Relaxed structures: Cs2Na2PBr

In Cs2Na2PBr, every Cs atom was replaced by K, Rb or Tl. Each began in the structure of Cs2Na2PBr, and the atoms and the lattice relaxed within its symmetry.

Cs2Na2PBr (P4mm), relaxed in LDA (SIESTA):
{"group": "P4mm", "cell": {"a": 4.934, "c": 7.831}, "sites": [["Br", "1b", 0.5, 0.5, 0.2192], ["Cs", "1a", 0, 0, 0.3639], ["Cs", "1b", 0.5, 0.5, 0.6605], ["Na", "2c", 0, 0.5, 0.9724], ["P", "1a", 0, 0, 0.8116]]}

K2Na2PBr (P4mm), relaxed in LDA (SIESTA):
{"group": "P4mm", "cell": {"a": 4.777, "c": 7.385}, "sites": [["Br", "1b", 0.5, 0.5, 0.2372], ["K", "1a", 0, 0, 0.3679], ["K", "1b", 0.5, 0.5, 0.6639], ["Na", "2c", 0, 0.5, 0.9706], ["P", "1a", 0, 0, 0.7898]]}

Rb2Na2PBr (P4mm), relaxed in LDA (SIESTA):
{"group": "P4mm", "cell": {"a": 4.878, "c": 7.545}, "sites": [["Br", "1b", 0.5, 0.5, 0.229], ["Na", "2c", 0, 0.5, 0.9711], ["P", "1a", 0, 0, 0.8018], ["Rb", "1a", 0, 0, 0.3623], ["Rb", "1b", 0.5, 0.5, 0.6647]]}

Tl2Na2PBr (P4mm), unstable to distortion according to a learned potential, relaxed in LDA (SIESTA):
{"group": "P4mm", "cell": {"a": 4.697, "c": 7.099}, "sites": [["Br", "1b", 0.5, 0.5, 0.2157], ["Na", "2c", 0, 0.5, 0.9854], ["P", "1a", 0, 0, 0.7656], ["Tl", "1a", 0, 0, 0.3893], ["Tl", "1b", 0.5, 0.5, 0.6585]]}

Tl2Na2PBr (P4mm), held on the lattice of Cs2Na2PBr, relaxed in PBE (VASP):
{"group": "P4mm", "cell": {"a": 5.173, "c": 8.235}, "sites": [["Br", "1b", 0.5, 0.5, 0.1286], ["Na", "2c", 0, 0.5, 0.9707], ["P", "1a", 0, 0, 0.7915], ["Tl", "1a", 0, 0, 0.4718], ["Tl", "1b", 0.5, 0.5, 0.6668]]}

Tl2Na2PBr (P4mm), held on the lattice of Cs2Na2PBr, relaxed in LDA (SIESTA):
{"group": "P4mm", "cell": {"a": 4.934, "c": 7.829}, "sites": [["Br", "1b", 0.5, 0.5, 0.1847], ["Na", "2c", 0, 0.5, 0.9811], ["P", "1a", 0, 0, 0.7785], ["Tl", "1a", 0, 0, 0.4371], ["Tl", "1b", 0.5, 0.5, 0.6376]]}
